Relaxed structures: MnFe5Se6

In MnFe5Se6, one Se atom in 18 (site 2 of 3) was replaced by N or Sb. All runs used one cell of 36 atoms, in which the atoms and the lattice relaxed.

Sb substituting for Se (site 2 of 3) in MnFe5Se6 (P-3m1), 1 in 18, spin-polarized, relaxed in LDA:
{"group": "P31m", "cell": {"a": 6.222, "c": 15.017}, "sites": [["Fe", "3c", 0, 0.6456, 0.4984], ["Fe", "3c", 0, 0.6492, 0.667], ["Fe", "3c", 0, 0.6655, 0.1685], ["Fe", "3c", 0, 0.6714, 0.832], ["Fe", "3c", 0, 0.6719, 0.3339], ["Mn", "3c", 0, 0.6611, 0.0003], ["Sb", "1a", 0, 0, 0.5813], ["Se", "1a", 0, 0, 0.2513], ["Se", "1a", 0, 0, 0.9107], ["Se", "2b", "1/3", "2/3", 0.2552], ["Se", "2b", "1/3", "2/3", 0.5828], ["Se", "2b", "1/3", "2/3", 0.9051], ["Se", "3c", 0, 0.3269, 0.7467], ["Se", "3c", 0, 0.3275, 0.4163], ["Se", "3c", 0, 0.333, 0.0938]]}
